Relaxed structures: CaPtGe

In CaPtGe, every Pt atom was replaced by Pd, Ag or Au. Each began in the structure of CaPtGe, and the atoms and the lattice relaxed within its symmetry.

CaPtGe (P63/mmc), relaxed in PBEsol (our DFT code):
{"group": "P6_3/mmc", "cell": {"a": 4.283, "c": 7.706}, "sites": [["Ca", "2a", 0, 0, 0], ["Ge", "2d", "1/3", "2/3", 0.75], ["Pt", "2c", "1/3", "2/3", 0.25]]}

CaPtGe (P63/mmc), relaxed in GAM (VASP) (doubtful: it relaxed to a cell whose proportions differ from the given one's by over 8%):
{"group": "P6_3/mmc", "cell": {"a": 4.455, "c": 7.546}, "sites": [["Ca", "2a", 0, 0, 0], ["Ge", "2d", "1/3", "2/3", 0.75], ["Pt", "2c", "1/3", "2/3", 0.25]]}

CaPtGe (P63/mmc), relaxed in r2SCAN+SOC (our DFT code):
{"group": "P6_3/mmc", "cell": {"a": 4.231, "c": 8.284}, "sites": [["Ca", "2a", 0, 0, 0], ["Ge", "2d", "1/3", "2/3", 0.75], ["Pt", "2c", "1/3", "2/3", 0.25]]}

CaPdGe (P63/mmc), unstable to distortion according to a learned potential, relaxed in PBEsol (our DFT code):
{"group": "P6_3/mmc", "cell": {"a": 4.343, "c": 7.387}, "sites": [["Ca", "2a", 0, 0, 0], ["Ge", "2d", "1/3", "2/3", 0.75], ["Pd", "2c", "1/3", "2/3", 0.25]]}

CaPdGe (P63/mmc), unstable to distortion according to a learned potential, relaxed in GAM (VASP) (doubtful: it relaxed to a cell whose proportions differ from the given one's by over 8%):
{"group": "P6_3/mmc", "cell": {"a": 4.63, "c": 6.81}, "sites": [["Ca", "2a", 0, 0, 0], ["Ge", "2d", "1/3", "2/3", 0.75], ["Pd", "2c", "1/3", "2/3", 0.25]]}

CaPdGe (P63/mmc), unstable to distortion according to a learned potential, relaxed in r2SCAN+SOC (our DFT code):
{"group": "P6_3/mmc", "cell": {"a": 4.339, "c": 7.692}, "sites": [["Ca", "2a", 0, 0, 0], ["Ge", "2d", "1/3", "2/3", 0.75], ["Pd", "2c", "1/3", "2/3", 0.25]]}

CaAgGe (P63/mmc), unstable to distortion according to a learned potential, relaxed in GAM (VASP) (doubtful: it relaxed to a cell whose proportions differ from the given one's by over 8%):
{"group": "P6_3/mmc", "cell": {"a": 4.797, "c": 7.053}, "sites": [["Ag", "2c", "1/3", "2/3", 0.25], ["Ca", "2a", 0, 0, 0], ["Ge", "2d", "1/3", "2/3", 0.75]]}

CaAgGe (P63/mmc), unstable to distortion according to a learned potential, relaxed in r2SCAN+SOC (our DFT code):
{"group": "P6_3/mmc", "cell": {"a": 4.558, "c": 7.258}, "sites": [["Ag", "2c", "1/3", "2/3", 0.25], ["Ca", "2a", 0, 0, 0], ["Ge", "2d", "1/3", "2/3", 0.75]]}

CaAuGe (P63/mmc), relaxed in r2SCAN (our DFT code):
{"group": "P6_3/mmc", "cell": {"a": 4.412, "c": 7.907}, "sites": [["Au", "2c", "1/3", "2/3", 0.25], ["Ca", "2a", 0, 0, 0], ["Ge", "2d", "1/3", "2/3", 0.75]]}

CaAuGe (P63/mmc), relaxed in PBEsol (our DFT code):
{"group": "P6_3/mmc", "cell": {"a": 4.441, "c": 7.424}, "sites": [["Au", "2c", "1/3", "2/3", 0.25], ["Ca", "2a", 0, 0, 0], ["Ge", "2d", "1/3", "2/3", 0.75]]}

CaAuGe (P63/mmc), relaxed in GAM (VASP) (doubtful: it relaxed to a cell whose proportions differ from the given one's by over 8%):
{"group": "P6_3/mmc", "cell": {"a": 4.681, "c": 7.287}, "sites": [["Au", "2c", "1/3", "2/3", 0.25], ["Ca", "2a", 0, 0, 0], ["Ge", "2d", "1/3", "2/3", 0.75]]}

CaAuGe (P63/mmc), relaxed in r2SCAN+SOC (our DFT code):
{"group": "P6_3/mmc", "cell": {"a": 4.387, "c": 7.99}, "sites": [["Au", "2c", "1/3", "2/3", 0.25], ["Ca", "2a", 0, 0, 0], ["Ge", "2d", "1/3", "2/3", 0.75]]}

CaAuGe (P63/mmc), held on the lattice of CaPtGe, relaxed in r2SCAN (our DFT code) (doubtful: two programs disagree under PBEsol):
{"group": "P6_3/mmc", "cell": {"a": 4.257, "c": 8.132}, "sites": [["Au", "2c", "1/3", "2/3", 0.25], ["Ca", "2a", 0, 0, 0], ["Ge", "2d", "1/3", "2/3", 0.75]]}

CaAuGe (P63/mmc), held on the lattice of CaPtGe, relaxed in PBEsol (our DFT code) (doubtful: two programs disagree under PBEsol):
{"group": "P6_3/mmc", "cell": {"a": 4.284, "c": 7.702}, "sites": [["Au", "2c", "1/3", "2/3", 0.25], ["Ca", "2a", 0, 0, 0], ["Ge", "2d", "1/3", "2/3", 0.75]]}

CaAuGe (P63/mmc), held on the lattice of CaPtGe, relaxed in GAM (VASP) (doubtful: it relaxed to a cell whose proportions differ from the given one's by over 8%):
{"group": "P6_3/mmc", "cell": {"a": 4.455, "c": 7.546}, "sites": [["Au", "2c", "1/3", "2/3", 0.25], ["Ca", "2a", 0, 0, 0], ["Ge", "2d", "1/3", "2/3", 0.75]]}

CaAuGe (P63/mmc), held on the lattice of CaPtGe, relaxed in r2SCAN+SOC (our DFT code):
{"group": "P6_3/mmc", "cell": {"a": 4.231, "c": 8.284}, "sites": [["Au", "2c", "1/3", "2/3", 0.25], ["Ca", "2a", 0, 0, 0], ["Ge", "2d", "1/3", "2/3", 0.75]]}
